Relaxed structures: Sc3Ni

In Sc3Ni, every Ni atom was replaced by Cu, Pd or Pt. Each began in the structure of Sc3Ni, and the atoms and the lattice relaxed within its symmetry.

Sc3Cu (Cmcm), relaxed in r2SCAN (VASP):
{"group": "Cmcm", "cell": {"a": 3.361, "b": 11.582, "c": 8.771}, "sites": [["Cu", "4c", 0, 0.2526, 0.75], ["Sc", "4c", 0, 0.0598, 0.25], ["Sc", "8f", 0, 0.3656, 0.0607]]}

Sc3Cu (Cmcm), relaxed in PBEsol (VASP):
{"group": "Cmcm", "cell": {"a": 3.269, "b": 11.445, "c": 8.704}, "sites": [["Cu", "4c", 0, 0.251, 0.75], ["Sc", "4c", 0, 0.0576, 0.25], ["Sc", "8f", 0, 0.3664, 0.0576]]}

Sc3Pd (Cmcm), relaxed in PBEsol (VASP):
{"group": "Cmcm", "cell": {"a": 3.444, "b": 11.424, "c": 8.494}, "sites": [["Pd", "4c", 0, 0.2456, 0.75], ["Sc", "4c", 0, 0.0543, 0.25], ["Sc", "8f", 0, 0.3674, 0.0564]]}

Sc3Pt (Cmcm), relaxed in PBEsol (VASP):
{"group": "Cmcm", "cell": {"a": 3.482, "b": 11.221, "c": 8.582}, "sites": [["Pt", "4c", 0, 0.2484, 0.25], ["Sc", "4c", 0, 0.0596, 0.75], ["Sc", "8f", 0, 0.3655, 0.5597]]}

Sc3Pd (Cmcm), held on the lattice of Sc3Ni, relaxed in r2SCAN (VASP):
{"group": "Cmcm", "cell": {"a": 3.326, "b": 11.181, "c": 8.964}, "sites": [["Pd", "4c", 0, 0.246, 0.25], ["Sc", "4c", 0, 0.0612, 0.75], ["Sc", "8f", 0, 0.3684, 0.5596]]}

Sc3Pd (Cmcm), held on the lattice of Sc3Ni, relaxed in PBEsol (VASP):
{"group": "Cmcm", "cell": {"a": 3.284, "b": 11.003, "c": 8.809}, "sites": [["Pd", "4c", 0, 0.2437, 0.25], ["Sc", "4c", 0, 0.0561, 0.75], ["Sc", "8f", 0, 0.3683, 0.5549]]}
